Relaxed structures: GaAl2N3

A uniaxial stress strained GaAl2N3 along [100]. Positive strain is tensile. Indices refer to the conventional cell of the ordered crystal (Immm). On the cubic axes of the simpler crystal in which Al and Ga aren't told apart, [100] is of the type <110>. The atoms and the rest of the lattice relaxed, so that the only stress is the imposed one.

GaAl2N3 (Immm), -0.8% uniaxial strain along [100], relaxed in PBEsol (VASP):
{"group": "Immm", "cell": {"a": 2.882, "b": 4.122, "c": 8.711}, "sites": [["Al", "4j", 0, 0.5, 0.3333], ["Ga", "2d", 0, 0.5, 0], ["N", "2a", 0, 0, 0], ["N", "4i", 0, 0, 0.3276]]}

GaAl2N3 (Immm), -0.8% uniaxial strain along [100], relaxed in LDA (CP2K):
{"group": "Immm", "cell": {"a": 2.859, "b": 4.092, "c": 8.644}, "sites": [["Al", "4j", 0, 0.5, 0.3331], ["Ga", "2d", 0, 0.5, 0], ["N", "2a", 0, 0, 0], ["N", "4i", 0, 0, 0.3271]]}

GaAl2N3 (Immm), +0.8% uniaxial strain along [100], relaxed in PBEsol (VASP):
{"group": "Immm", "cell": {"a": 2.929, "b": 4.091, "c": 8.727}, "sites": [["Al", "4j", 0, 0.5, 0.333], ["Ga", "2d", 0, 0.5, 0], ["N", "2a", 0, 0, 0], ["N", "4i", 0, 0, 0.3276]]}

GaAl2N3 (Immm), +0.8% uniaxial strain along [100], relaxed in LDA (CP2K):
{"group": "Immm", "cell": {"a": 2.905, "b": 4.062, "c": 8.661}, "sites": [["Al", "4j", 0, 0.5, 0.3328], ["Ga", "2d", 0, 0.5, 0], ["N", "2a", 0, 0, 0], ["N", "4i", 0, 0, 0.3271]]}

GaAl2N3 (Immm), +1.6% uniaxial strain along [100], relaxed in PBEsol (VASP):
{"group": "Immm", "cell": {"a": 2.952, "b": 4.076, "c": 8.737}, "sites": [["Al", "4j", 0, 0.5, 0.3329], ["Ga", "2d", 0, 0.5, 0], ["N", "2a", 0, 0, 0], ["N", "4i", 0, 0, 0.3276]]}

GaAl2N3 (Immm), +1.6% uniaxial strain along [100], relaxed in LDA (CP2K):
{"group": "Immm", "cell": {"a": 2.928, "b": 4.047, "c": 8.671}, "sites": [["Al", "4j", 0, 0.5, 0.3327], ["Ga", "2d", 0, 0.5, 0], ["N", "2a", 0, 0, 0], ["N", "4i", 0, 0, 0.3271]]}

GaAl2N3 (Immm), +1.6% uniaxial strain along [100], other dimensions held, relaxed in PBEsol (VASP):
{"group": "Immm", "cell": {"a": 2.952, "b": 4.107, "c": 8.719}, "sites": [["Al", "4j", 0, 0.5, 0.333], ["Ga", "2d", 0, 0.5, 0], ["N", "2a", 0, 0, 0], ["N", "4i", 0, 0, 0.3277]]}

GaAl2N3 (Immm), +1.6% uniaxial strain along [100], other dimensions held, relaxed in LDA (CP2K):
{"group": "Immm", "cell": {"a": 2.928, "b": 4.077, "c": 8.652}, "sites": [["Al", "4j", 0, 0.5, 0.3328], ["Ga", "2d", 0, 0.5, 0], ["N", "2a", 0, 0, 0], ["N", "4i", 0, 0, 0.3272]]}
